Relaxed structures: GaBP2

In GaBP2, a fraction x of the P atoms was replaced by Sb. Every composition used one cell of 8 atoms with 4 of these sites, and the atoms and the lattice relaxed.

GaBSb2 (P-4m2), relaxed in PBE (VASP):
{"group": "P-4m2", "cell": {"a": 4.024, "c": 5.871}, "sites": [["B", "1c", 0.5, 0.5, 0.5], ["Ga", "1a", 0, 0, 0], ["Sb", "2g", 0, 0.5, 0.2844]]}
